Relaxed structures: HoRh2B2C

Films of HoRh2B2C with (100) faces were cut to different thicknesses. Each has the bulk's composition, and bare surfaces. The in-plane lattice was held at the bulk's, and all atoms relaxed.

HoRh2B2C (I4/mmm), spin-polarized, not the ground state, relaxed in PBEsol (our DFT code):
{"group": "I4/mmm", "cell": {"a": 3.741, "c": 10.317}, "sites": [["B", "4e", 0, 0, 0.3553], ["C", "2b", 0, 0, 0.5], ["Ho", "2a", 0, 0, 0], ["Rh", "4d", 0, 0.5, 0.25]]}

HoRh2B2C (I4/mmm), spin-polarized, not the ground state, relaxed in r2SCAN (VASP):
{"group": "I4/mmm", "cell": {"a": 3.765, "c": 10.351}, "sites": [["B", "4e", 0, 0, 0.3556], ["C", "2b", 0, 0, 0.5], ["Ho", "2a", 0, 0, 0], ["Rh", "4d", 0, 0.5, 0.25]]}

The (100) surface of HoRh2B2C (I4/mmm), 3.7 Å film, spin-polarized, not the ground state, relaxed in PBEsol (our DFT code):
12
Lattice="10.3171 0 0 0 3.7407 0 0 0 14.8704" pbc="T T F"
Rh 2.455 0 6.485
Rh 7.862 0 6.485
C 0 1.87 6.567
B 1.468 1.87 6.725
B 8.849 1.87 6.725
Ho 5.159 1.87 6.808
Ho 0 0 8.063
B 3.691 0 8.145
B 6.626 0 8.145
C 5.159 0 8.303
Rh 2.703 1.87 8.385
Rh 7.614 1.87 8.385

The (100) surface of HoRh2B2C (I4/mmm), 3.7 Å film, spin-polarized, not the ground state, relaxed in r2SCAN (our DFT code):
12
Lattice="10.4181 0 0 0 3.7599 0 0 0 14.8704" pbc="T T F"
Rh 2.472 0 6.48
Rh 7.946 0 6.48
C 0 1.88 6.594
B 1.468 1.88 6.742
B 8.95 1.88 6.742
Ho 5.209 1.88 6.792
Ho 0 0 8.078
B 3.741 0 8.129
B 6.677 0 8.129
C 5.209 0 8.277
Rh 2.737 1.88 8.391
Rh 7.681 1.88 8.391
